Relaxed structures: RuIr3Si2

In RuIr3Si2, one Ir atom in 12 (next to 6 Ir, 2 Ru and 5 Si) was replaced by Fe, Pt or Au. All runs used one cell of 24 atoms, in which the atoms and the lattice relaxed.

RuIr3Si2 (Pmc21), relaxed in PBEsol:
{"group": "Pmc2_1", "cell": {"a": 3.976, "b": 7.552, "c": 5.278}, "sites": [["Ir", "2a", 0, 0.3246, 0.3568], ["Ir", "2b", 0.5, 0.1795, 0.6836], ["Ir", "2b", 0.5, 0.4543, 0.0444], ["Ru", "2a", 0, 0.045, 0.9987], ["Si", "2a", 0, 0.3462, 0.818], ["Si", "2b", 0.5, 0.1419, 0.2316]]}

RuIr3Si2 (Pmc21), relaxed in HSE06:
{"group": "Pmc2_1", "cell": {"a": 3.966, "b": 7.538, "c": 5.276}, "sites": [["Ir", "2a", 0, 0.3245, 0.3561], ["Ir", "2b", 0.5, 0.1801, 0.6837], ["Ir", "2b", 0.5, 0.4539, 0.0455], ["Ru", "2a", 0, 0.0454, 0.9972], ["Si", "2a", 0, 0.346, 0.8168], ["Si", "2b", 0.5, 0.1406, 0.2337]]}

Fe substituting for Ir (next to 6 Ir, 2 Ru and 5 Si) in RuIr3Si2 (Pmc21), 1 in 12, spin-polarized, relaxed in r2SCAN:
24
Lattice="-3.958 0.0256 -5.32 3.958 0.0256 -5.32 0 -7.5664 0.0367" pbc="T T T"
Ru 0 -7.179 -10.578
Ir 0 -2.408 -9.872
Si 0 -4.873 -9.762
Ru 0 -0.28 -7.95
Fe 0 -5.141 -7.174
Si 0 -2.547 -6.994
Si -2.008 -6.512 -6.546
Si 2.008 -6.512 -6.546
Ir -1.979 -1.338 -6.285
Ir 1.979 -1.338 -6.285
Ir -1.91 -4.156 -5.565
Ir 1.91 -4.156 -5.565
Ru 0 -7.133 -5.288
Ir 0 -2.428 -4.55
Si 0 -4.899 -4.244
Si -1.991 -1.045 -3.9
Si 1.991 -1.045 -3.9
Ir -2.029 -6.148 -3.584
Ir 2.029 -6.148 -3.584
Ir -2.024 -3.432 -2.858
Ir 2.024 -3.432 -2.858
Ru 0 -0.323 -2.655
Ir 0 -5.093 -1.84
Si 0 -2.602 -1.689

Fe substituting for Ir (next to 6 Ir, 2 Ru and 5 Si) in RuIr3Si2 (Pmc21), 1 in 12, spin-polarized, relaxed in PBEsol:
24
Lattice="-3.9591 0.0084 -5.2764 3.9591 0.0084 -5.2764 0 -7.5081 0.0122" pbc="T T T"
Ir 0 -2.406 -9.805
Si 0 -4.859 -9.552
Ru 0 -0.285 -7.895
Fe 0 -5.115 -7.144
Si 0 -2.612 -6.93
Si -1.956 -6.42 -6.497
Si 1.956 -6.42 -6.497
Ir -1.98 -1.343 -6.252
Ir 1.98 -1.343 -6.252
Ir -1.945 -4.109 -5.525
Ir 1.945 -4.109 -5.525
Ru 0 -7.155 -5.261
Ir 0 -2.426 -4.498
Si 0 -4.915 -4.314
Si -1.99 -1.063 -3.853
Si 1.99 -1.063 -3.853
Ir -2.007 -6.134 -3.589
Ir 2.007 -6.134 -3.589
Ir -2.032 -3.44 -2.854
Ir 2.032 -3.44 -2.854
Ru 0 -0.315 -2.632
Ir 0 -5.053 -1.878
Si 0 -2.592 -1.702
Ru 0 -7.156 0.011

Fe substituting for Ir (next to 6 Ir, 2 Ru and 5 Si) in RuIr3Si2 (Pmc21), 1 in 12, spin-polarized, relaxed in HSE06 (doubtful):
24
Lattice="-3.951 0.026 -5.2805 3.951 0.026 -5.2805 0 -7.57 0.0369" pbc="T T T"
Ru 0 -7.192 -10.481
Ir 0 -2.406 -9.781
Si 0 -4.884 -9.707
Ru 0 -0.283 -7.893
Fe 0 -5.168 -7.073
Si 0 -2.531 -6.975
Si -2.041 -6.546 -6.497
Si 2.041 -6.546 -6.497
Ir -1.971 -1.35 -6.241
Ir 1.971 -1.35 -6.241
Ir -1.905 -4.147 -5.519
Ir 1.905 -4.147 -5.519
Ru 0 -7.123 -5.269
Ir 0 -2.423 -4.529
Si 0 -4.887 -4.201
Si -1.988 -1.037 -3.866
Si 1.988 -1.037 -3.866
Ir -2.019 -6.142 -3.565
Ir 2.019 -6.142 -3.565
Ir -2.004 -3.431 -2.844
Ir 2.004 -3.431 -2.844
Ru 0 -0.318 -2.636
Ir 0 -5.092 -1.81
Si 0 -2.589 -1.679

Pt substituting for Ir (next to 6 Ir, 2 Ru and 5 Si) in RuIr3Si2 (Pmc21), 1 in 12, relaxed in r2SCAN:
24
Lattice="-3.9721 0.0084 -5.3193 3.9721 0.0084 -5.3193 0 -7.5973 0.0122" pbc="T T T"
Ru 0 -7.243 -10.607
Ir 0 -2.481 -9.871
Si 0 -4.965 -9.719
Ru 0 -0.356 -7.968
Pt 0 -5.114 -7.226
Si 0 -2.6 -6.999
Si -2.002 -6.545 -6.572
Si 2.002 -6.545 -6.572
Ir -1.984 -1.357 -6.285
Ir 1.984 -1.357 -6.285
Ir -1.968 -4.157 -5.542
Ir 1.968 -4.157 -5.542
Ru 0 -7.209 -5.3
Ir 0 -2.451 -4.564
Si 0 -4.926 -4.268
Si -1.988 -1.059 -3.912
Si 1.988 -1.059 -3.912
Ir -1.99 -6.221 -3.628
Ir 1.99 -6.221 -3.628
Ir -1.972 -3.42 -2.885
Ir 1.972 -3.42 -2.885
Ru 0 -0.347 -2.649
Ir 0 -5.128 -1.862
Si 0 -2.621 -1.667

Pt substituting for Ir (next to 6 Ir, 2 Ru and 5 Si) in RuIr3Si2 (Pmc21), 1 in 12, relaxed in PBEsol:
24
Lattice="-3.9692 0.0084 -5.2824 3.9692 0.0084 -5.2824 0 -7.5872 0.0121" pbc="T T T"
Ru 0 -7.245 -10.533
Ir 0 -2.472 -9.8
Si 0 -4.961 -9.663
Ru 0 -0.343 -7.912
Pt 0 -5.113 -7.169
Si 0 -2.595 -6.969
Si -2 -6.529 -6.505
Si 2 -6.529 -6.505
Ir -1.983 -1.355 -6.244
Ir 1.983 -1.355 -6.244
Ir -1.969 -4.135 -5.507
Ir 1.969 -4.135 -5.507
Ru 0 -7.214 -5.262
Ir 0 -2.446 -4.529
Si 0 -4.928 -4.261
Si -1.986 -1.063 -3.865
Si 1.986 -1.063 -3.865
Ir -1.989 -6.212 -3.607
Ir 1.989 -6.212 -3.607
Ir -1.972 -3.433 -2.867
Ir 1.972 -3.433 -2.867
Ru 0 -0.334 -2.631
Ir 0 -5.124 -1.849
Si 0 -2.612 -1.674

Pt substituting for Ir (next to 6 Ir, 2 Ru and 5 Si) in RuIr3Si2 (Pmc21), 1 in 12, relaxed in HSE06:
24
Lattice="-3.9535 0.0076 -5.274 3.9535 0.0076 -5.274 0 -7.5928 0.0109" pbc="T T T"
Ru 0 -7.244 -10.51
Ir 0 -2.481 -9.784
Si 0 -4.969 -9.654
Ru 0 -0.349 -7.892
Pt 0 -5.119 -7.15
Si 0 -2.591 -6.951
Si -1.995 -6.552 -6.509
Si 1.995 -6.552 -6.509
Ir -1.975 -1.362 -6.235
Ir 1.975 -1.362 -6.235
Ir -1.96 -4.14 -5.501
Ir 1.96 -4.14 -5.501
Ru 0 -7.215 -5.247
Ir 0 -2.449 -4.514
Si 0 -4.931 -4.246
Si -1.979 -1.053 -3.871
Si 1.979 -1.053 -3.871
Ir -1.982 -6.211 -3.602
Ir 1.982 -6.211 -3.602
Ir -1.966 -3.433 -2.866
Ir 1.966 -3.433 -2.866
Ru 0 -0.34 -2.619
Ir 0 -5.124 -1.843
Si 0 -2.613 -1.671

Au substituting for Ir (next to 6 Ir, 2 Ru and 5 Si) in RuIr3Si2 (Pmc21), 1 in 12, relaxed in r2SCAN:
24
Lattice="-3.9715 0.012 -5.3343 3.9715 0.012 -5.3343 0 -7.6332 0.0173" pbc="T T T"
Ru 0 -7.294 -10.618
Ir 0 -2.473 -9.876
Si 0 -5.005 -9.849
Ru 0 -0.337 -7.98
Au 0 -5.14 -7.262
Si 0 -2.553 -7.041
Si -2.033 -6.611 -6.595
Si 2.033 -6.611 -6.595
Ir -1.984 -1.365 -6.292
Ir 1.984 -1.365 -6.292
Ir -1.962 -4.181 -5.543
Ir 1.962 -4.181 -5.543
Ru 0 -7.22 -5.313
Ir 0 -2.453 -4.594
Si 0 -4.916 -4.234
Si -1.989 -1.063 -3.918
Si 1.989 -1.063 -3.918
Ir -1.986 -6.247 -3.644
Ir 1.986 -6.247 -3.644
Ir -1.958 -3.42 -2.879
Ir 1.958 -3.42 -2.879
Ru 0 -0.351 -2.655
Ir 0 -5.162 -1.838
Si 0 -2.629 -1.653

Au substituting for Ir (next to 6 Ir, 2 Ru and 5 Si) in RuIr3Si2 (Pmc21), 1 in 12, relaxed in PBEsol:
24
Lattice="-3.9695 0.0122 -5.2973 3.9695 0.0122 -5.2973 0 -7.6176 0.0176" pbc="T T T"
Ru 0 -7.287 -10.545
Si 0 -4.993 -9.779
Ir 0 -2.465 -9.808
Ru 0 -0.326 -7.926
Au 0 -5.135 -7.201
Si 0 -2.549 -7.009
Si -2.029 -6.587 -6.526
Si 2.029 -6.587 -6.526
Ir -1.984 -1.363 -6.25
Ir 1.984 -1.363 -6.25
Ir -1.965 -4.154 -5.51
Ir 1.965 -4.154 -5.51
Ru 0 -7.221 -5.274
Ir 0 -2.448 -4.559
Si 0 -4.917 -4.23
Si -1.987 -1.066 -3.87
Si 1.987 -1.066 -3.87
Ir -1.987 -6.232 -3.621
Ir 1.987 -6.232 -3.621
Ir -1.961 -3.431 -2.863
Ir 1.961 -3.431 -2.863
Ru 0 -0.337 -2.638
Ir 0 -5.152 -1.83
Si 0 -2.617 -1.663

Au substituting for Ir (next to 6 Ir, 2 Ru and 5 Si) in RuIr3Si2 (Pmc21), 1 in 12, relaxed in HSE06:
24
Lattice="-3.9467 0.0083 -5.2888 3.9467 0.0083 -5.2888 0 -7.6432 0.012" pbc="T T T"
Ru 0 -7.311 -10.527
Si 0 -5.027 -9.781
Ir 0 -2.493 -9.792
Ru 0 -0.34 -7.908
Au 0 -5.163 -7.173
Si 0 -2.553 -6.989
Si -2.024 -6.644 -6.544
Si 2.024 -6.644 -6.544
Ir -1.974 -1.38 -6.245
Ir 1.974 -1.38 -6.245
Ir -1.953 -4.16 -5.498
Ir 1.953 -4.16 -5.498
Ru 0 -7.25 -5.268
Ir 0 -2.456 -4.534
Si 0 -4.933 -4.212
Si -1.977 -1.055 -3.881
Si 1.977 -1.055 -3.881
Ir -1.975 -6.246 -3.626
Ir 1.975 -6.246 -3.626
Ir -1.954 -3.445 -2.859
Ir 1.954 -3.445 -2.859
Ru 0 -0.343 -2.626
Ir 0 -5.164 -1.818
Si 0 -2.622 -1.669
